Relaxed structures: RbAlS2

One point defect at a time was put into RbAlS2: S vacancy (4-fold site); Rb vacancy; S interstitial. The perfect cell has 32 atoms. Its lattice was held, and the atoms relaxed.

RbAlS2 (C2), relaxed in PBEsol:
{"group": "C2", "cell": {"a": 12.198, "b": 7.181, "c": 5.822, "beta": 98.85}, "sites": [["Al", "2a", 0, 0.5945, 0], ["Al", "2b", 0, 0.5955, 0.5], ["Rb", "4c", 0.1732, 0.9936, 0.2878], ["S", "4c", 0.0986, 0.7714, 0.7816], ["S", "4c", 0.1067, 0.4369, 0.2855]]}

A neutral S vacancy (4-fold site) in RbAlS2 (C2), 32-atom cell, relaxed in PBEsol:
31
Lattice="0.9403 7.1813 -5.7457 -0.9403 7.1813 5.7457 12.1972 0 0.0935" pbc="T T T"
S 11.73 5.689 -4.299
Rb 2.809 7.077 -3.959
Al 6.66 7.791 -3.133
Al 12.527 4.338 -2.66
S 5.362 6.504 -1.763
Rb 4.299 10.601 -1.799
Rb 4.233 3.431 -1.723
S 10.958 10.515 -1.477
S 10.872 3.439 -1.432
Rb 10.394 7.273 -1.357
S 7.526 9.105 -1.447
S 7.492 1.904 -1.203
S 1.459 5.453 -1.135
S 1.494 12.569 -1.067
Al 6.228 7.794 -0.12
Al 6.093 0.604 0.082
Al 12.135 4.331 0.217
Al 12.099 11.468 0.212
S 4.502 1.918 1.143
S 4.748 8.985 1.161
S 10.926 5.737 1.519
Rb 7.814 10.949 1.549
Rb 7.963 3.662 1.587
S 7.364 6.853 1.595
S 0.79 3.002 1.726
Rb 1.924 7.086 1.775
S 0.708 10.169 1.772
Al 5.75 7.81 2.85
Al 11.679 4.303 3.101
S 4.351 6.538 4.081
Rb 9.53 7.327 4.191

A neutral Rb vacancy in RbAlS2 (C2), 32-atom cell, spin-polarized, relaxed in PBEsol:
31
Lattice="0.9403 7.1813 -5.7457 -0.9403 7.1813 5.7457 12.1972 0 0.0935" pbc="T T T"
S 11.791 5.629 -4.284
S 8.193 6.831 -4.104
Al 6.601 7.899 -2.922
Al 12.623 4.29 -2.668
Rb 4.248 3.582 -1.818
Rb 4.114 10.484 -1.778
S 5.211 6.678 -1.66
S 10.952 3.317 -1.5
Rb 10.455 7.241 -1.536
S 10.954 10.504 -1.428
S 7.493 2.008 -1.296
S 7.465 9.238 -1.304
S 1.485 12.573 -1.169
S 1.457 5.376 -1.074
Al 6.152 0.676 -0.039
Al 6.17 7.876 -0.035
Al -0.011 11.479 0.115
Al 12.106 4.235 0.206
S 4.735 1.952 1.172
S 4.674 9.041 1.222
S 10.838 5.649 1.455
Rb 7.933 3.625 1.635
S 7.318 6.859 1.616
Rb 7.968 10.8 1.593
S 0.689 2.882 1.72
S 0.789 10.13 1.733
Rb 1.877 7.049 1.792
Al 5.713 7.846 2.841
Al 11.635 4.26 3.064
S 4.347 6.56 4.076
Rb 9.536 7.248 4.297

A neutral S interstitial in RbAlS2 (C2), 32-atom cell, relaxed in PBEsol:
33
Lattice="0.9403 7.1813 -5.7457 -0.9403 7.1813 5.7457 12.1972 0 0.0935" pbc="T T T"
Al 6.58 7.911 -4.015
S 11.549 5.699 -3.86
Rb 2.594 7.23 -3.455
S 5.954 5.803 -3.401
Al 12.409 4.399 -2.212
S 6.745 9.223 -2.208
S 7.109 5.556 -1.65
Rb 10.217 7.288 -1.115
S 10.862 3.327 -0.97
S 10.883 10.513 -1.018
Rb 3.999 4.162 -0.942
Al 6.434 7.535 -0.784
S 1.127 5.712 -0.706
Rb 4.062 10.892 -0.62
S 1.264 12.762 -0.637
S 4.307 7.459 -0.06
S 4.056 1.031 0.16
S 7.511 0.887 0.509
Al 11.992 4.407 0.668
Al 11.981 11.544 0.665
S 7.623 7.625 1.128
Rb 7.821 4.1 1.801
Al 5.481 7.601 1.871
Rb 7.878 10.953 1.878
S 10.698 5.746 1.954
S 0.834 3.235 2.202
S 0.752 10.382 2.24
Rb 1.78 7.205 2.426
S 5.04 9.475 3.005
S 5.047 6.027 3.417
Al 11.552 4.382 3.544
Rb 9.323 7.263 4.633
Al 4.984 7.936 4.652
